Relaxed structures: CdZn3Se4

The amount of Sb in CdZn3Se4 was varied, by putting it in place of one Zn atom (site 1 of 2) in cells of 64, 32 and 16 atoms. In each cell the atoms and the lattice relaxed.

CdZn3Se4 (P-4m2), relaxed in SG4 (VASP):
{"group": "P-4m2", "cell": {"a": 4.05, "c": 11.58}, "sites": [["Cd", "1a", 0, 0, 0], ["Se", "2g", 0, 0.5, 0.1431], ["Se", "2g", 0, 0.5, 0.6192], ["Zn", "1d", 0, 0, 0.5], ["Zn", "2f", 0.5, 0.5, 0.2616]]}

CdZn3Se4 (P-4m2), relaxed in LDA (GPAW):
{"group": "P-4m2", "cell": {"a": 3.993, "c": 11.416}, "sites": [["Cd", "1a", 0, 0, 0], ["Se", "2g", 0, 0.5, 0.1427], ["Se", "2g", 0, 0.5, 0.6194], ["Zn", "1d", 0, 0, 0.5], ["Zn", "2f", 0.5, 0.5, 0.2612]]}

CdZn3Se4 (P-4m2), relaxed in SCAN (VASP):
{"group": "P-4m2", "cell": {"a": 4.062, "c": 11.626}, "sites": [["Cd", "1a", 0, 0, 0], ["Se", "2g", 0, 0.5, 0.1431], ["Se", "2g", 0, 0.5, 0.6194], ["Zn", "1d", 0, 0, 0.5], ["Zn", "2f", 0.5, 0.5, 0.2609]]}

CdZn3Se4 (P-4m2), relaxed in r2SCANh (our DFT code):
{"group": "P-4m2", "cell": {"a": 4.07, "c": 11.641}, "sites": [["Cd", "1a", 0, 0, 0], ["Se", "2g", 0, 0.5, 0.1427], ["Se", "2g", 0, 0.5, 0.6193], ["Zn", "1d", 0, 0, 0.5], ["Zn", "2f", 0.5, 0.5, 0.2613]]}

Sb substituting for Zn (site 1 of 2) in CdZn3Se4 (P-4m2), 4.17% Sb, spin-polarized, relaxed in r2SCAN (our DFT code):
{"group": "I-42m", "cell": {"a": 11.648, "c": 23.188}, "sites": [["Cd", "4d", 0, 0.5, 0.25], ["Cd", "4e", 0, 0, 0.251], ["Cd", "8i", 0.2481, 0.2481, 0.2516], ["Sb", "2b", 0, 0, 0.5], ["Se", "8i", 0.121, 0.121, 0.0607], ["Se", "8i", 0.1235, 0.1235, 0.324], ["Se", "8i", 0.1248, 0.1248, 0.8206], ["Se", "8i", 0.1454, 0.1454, 0.5633], ["Se", "16j", 0.1231, 0.3745, 0.9397], ["Se", "16j", 0.1236, 0.3731, 0.18], ["Zn", "2a", 0, 0, 0], ["Zn", "4c", 0, 0.5, 0], ["Zn", "8i", 0.2396, 0.2396, 0.9975], ["Zn", "16j", 0.0001, 0.2493, 0.1203], ["Zn", "16j", 0.0013, 0.2545, 0.6201]]}

Sb substituting for Zn (site 1 of 2) in CdZn3Se4 (P-4m2), 4.17% Sb, spin-polarized, relaxed in PBEsol (our DFT code):
{"group": "I-42m", "cell": {"a": 11.569, "c": 23.045}, "sites": [["Cd", "4d", 0, 0.5, 0.25], ["Cd", "4e", 0, 0, 0.2507], ["Cd", "8i", 0.2484, 0.2484, 0.2512], ["Sb", "2b", 0, 0, 0.5], ["Se", "8i", 0.1211, 0.1211, 0.0609], ["Se", "8i", 0.1238, 0.1238, 0.3232], ["Se", "8i", 0.1249, 0.1249, 0.8205], ["Se", "8i", 0.1447, 0.1447, 0.5638], ["Se", "16j", 0.1232, 0.3745, 0.9397], ["Se", "16j", 0.1237, 0.3735, 0.18], ["Zn", "2a", 0, 0, 0], ["Zn", "4c", 0, 0.5, 0], ["Zn", "8i", 0.2397, 0.2397, 0.9977], ["Zn", "16j", 0, 0.2495, 0.1204], ["Zn", "16j", 0.0004, 0.2542, 0.6205]]}

Sb substituting for Zn (site 1 of 2) in CdZn3Se4 (P-4m2), 8.33% Sb, relaxed in r2SCAN (our DFT code):
{"group": "I-4m2", "cell": {"a": 8.27, "c": 23.43}, "sites": [["Cd", "2c", 0, 0.5, 0.25], ["Cd", "2d", 0, 0.5, 0.75], ["Cd", "4e", 0, 0, 0.2446], ["Sb", "2a", 0, 0, 0], ["Se", "8i", 0, 0.2433, 0.3175], ["Se", "8i", 0, 0.2482, 0.5598], ["Se", "8i", 0, 0.2543, 0.8233], ["Se", "8i", 0, 0.2804, 0.0674], ["Zn", "2b", 0, 0, 0.5], ["Zn", "4f", 0, 0.5, 0.5026], ["Zn", "16j", 0.2425, 0.244, 0.6221]]}

Sb substituting for Zn (site 1 of 2) in CdZn3Se4 (P-4m2), 8.33% Sb, relaxed in PBEsol (our DFT code):
{"group": "I-4m2", "cell": {"a": 8.211, "c": 23.303}, "sites": [["Cd", "2c", 0, 0.5, 0.25], ["Cd", "2d", 0, 0.5, 0.75], ["Cd", "4e", 0, 0, 0.2451], ["Sb", "2a", 0, 0, 0], ["Se", "8i", 0, 0.244, 0.3176], ["Se", "8i", 0, 0.2481, 0.5599], ["Se", "8i", 0, 0.254, 0.8227], ["Se", "8i", 0, 0.2798, 0.0675], ["Zn", "2b", 0, 0, 0.5], ["Zn", "4f", 0, 0.5, 0.5029], ["Zn", "16j", 0.2422, 0.2447, 0.6224]]}

Sb substituting for Zn (site 1 of 2) in CdZn3Se4 (P-4m2), 8.33% Sb, relaxed in HSE06 (our DFT code):
{"group": "I-4m2", "cell": {"a": 8.331, "c": 23.433}, "sites": [["Cd", "2c", 0, 0.5, 0.25], ["Cd", "2d", 0, 0.5, 0.75], ["Cd", "4e", 0, 0, 0.2456], ["Sb", "2a", 0, 0, 0], ["Se", "8i", 0, 0.2448, 0.3175], ["Se", "8i", 0, 0.2477, 0.5604], ["Se", "8i", 0, 0.2532, 0.8224], ["Se", "8i", 0, 0.2794, 0.0661], ["Zn", "2b", 0, 0, 0.5], ["Zn", "4f", 0, 0.5, 0.5036], ["Zn", "16j", 0.2436, 0.2447, 0.6223]]}

Sb substituting for Zn (site 1 of 2) in CdZn3Se4 (P-4m2), 16.7% Sb, relaxed in r2SCAN (our DFT code):
{"group": "I-42m", "cell": {"a": 6.006, "c": 22.919}, "sites": [["Cd", "4e", 0, 0, 0.2453], ["Sb", "2b", 0, 0, 0.5], ["Se", "8i", 0.2207, 0.2207, 0.0668], ["Se", "8i", 0.2414, 0.2414, 0.3196], ["Zn", "2a", 0, 0, 0], ["Zn", "8h", 0, 0.5, 0.1238]]}

Sb substituting for Zn (site 1 of 2) in CdZn3Se4 (P-4m2), 16.7% Sb, relaxed in PBEsol (our DFT code):
{"group": "I-42m", "cell": {"a": 5.928, "c": 23.092}, "sites": [["Cd", "4e", 0, 0, 0.2456], ["Sb", "2b", 0, 0, 0.5], ["Se", "8i", 0.2215, 0.2215, 0.0673], ["Se", "8i", 0.2418, 0.2418, 0.3192], ["Zn", "2a", 0, 0, 0], ["Zn", "8h", 0, 0.5, 0.1246]]}

Sb substituting for Zn (site 1 of 2) in CdZn3Se4 (P-4m2), 16.7% Sb, relaxed in SG4 (VASP):
{"group": "I-42m", "cell": {"a": 5.951, "c": 22.9}, "sites": [["Cd", "4e", 0, 0, 0.2451], ["Sb", "2b", 0, 0, 0.5], ["Se", "8i", 0.2217, 0.2217, 0.067], ["Se", "8i", 0.2411, 0.2411, 0.3196], ["Zn", "2a", 0, 0, 0], ["Zn", "8h", 0, 0.5, 0.124]]}

Sb substituting for Zn (site 1 of 2) in CdZn3Se4 (P-4m2), 16.7% Sb, relaxed in LDA (GPAW):
{"group": "I-42m", "cell": {"a": 5.844, "c": 22.822}, "sites": [["Cd", "4e", 0, 0, 0.2453], ["Sb", "2b", 0, 0, 0.5], ["Se", "8i", 0.2203, 0.2203, 0.0678], ["Se", "8i", 0.2412, 0.2412, 0.319], ["Zn", "2a", 0, 0, 0], ["Zn", "8h", 0, 0.5, 0.1248]]}

Sb substituting for Zn (site 1 of 2) in CdZn3Se4 (P-4m2), 16.7% Sb, relaxed in SCAN (VASP):
{"group": "I-42m", "cell": {"a": 5.949, "c": 23.203}, "sites": [["Cd", "4e", 0, 0, 0.245], ["Sb", "2b", 0, 0, 0.5], ["Se", "8i", 0.2205, 0.2205, 0.0673], ["Se", "8i", 0.2407, 0.2407, 0.3195], ["Zn", "2a", 0, 0, 0], ["Zn", "8h", 0, 0.5, 0.1242]]}
